Crystal record: Hf3S4Te2 (C2/m)

The starting structure is that of HfS2 (P-3m1), with 1/3 of the S replaced by Te in one ordered arrangement.

We optimised the atoms and lattice with plane-wave rVV10 in our DFT code, keeping the symmetry. For comparison we relaxed it with the hybrid HSE06+D3(BJ) (our DFT code) and r2SCAN+D3(BJ) (our DFT code).

Computing times, on virtual CPUs of a shared AMD EPYC server
Method | k-points | One run
rVV10 (our DFT code) | 9×9×4 | 87 s on 1 CPU
mBEEF (VASP) | 9×9×4 | not given
r2SCAN+D3(BJ) (our DFT code) | 9×9×4 | 62 s on 2 CPUs
HISS (our DFT code) | 9×9×4 | 2.4 min on 16 CPUs
HSE06+D3(BJ) (our DFT code) | 9×9×4 | 3.4 min on 12 CPUs
One run is the wall time to compute the 9-atom cell from scratch, at fixed geometry with those k-points, plus any analysis of its bands, orbitals and charges, which differs between methods.

The formation energy's elemental references include the S8 molecule. HSE06+D3(BJ) (our DFT code): In tests on layered crystals, this functional made a layer's own lattice about 1% too small, and put the layers about 3% too close. HSE06+D3(BJ) tends to make a metal's bands too wide and its moments too large, so a GGA is often nearer to measurement. The density of states is a broadened average over interpolated bands, and can be 20% or more from the value at the Fermi level itself. The geometry comes from the rVV10 functional, which tends to make lattice constants too large, by up to about 3%.

The crystal is monoclinic (C2/m). Its primitive cell in fractional coordinates:
a, b, c = 3.739, 7.832, 8.906 Å; α, β, γ = 107.1°, 90°, 103.81°
S 0.4518 0.9036 0.6947
S 0.2093 0.4187 0.638
S 0.7907 0.5813 0.362
S 0.5482 0.0964 0.3053
Te 0.1444 0.2888 0.9993
Te 0.8556 0.7112 0.0007
Hf 0.1683 0.3365 0.3423
Hf 0.8317 0.6635 0.6577
Hf 0.5 0 0

At 0 K, rVV10 finds no imaginary vibration at the zone centre.

Formation energy (eV/atom): rVV10 gives −1.354, HSE06+D3(BJ) gives −1.544, r2SCAN+D3(BJ) gives −1.559
Volume per atom (Å³): rVV10 gives 26.82, HSE06+D3(BJ) gives 24.47, r2SCAN+D3(BJ) gives 26.36
Bulk modulus (GPa): rVV10 gives 29, r2SCAN+D3(BJ) gives 27
Density of states at E_F (states/eV per atom): rVV10 gives 0.16, HSE06+D3(BJ) gives 0.07, r2SCAN+D3(BJ) gives 0.10

It has no band gap in rVV10, and the states at the Fermi level are mainly Hf d and Te p. It has none in HISS or HSE06+D3(BJ) either.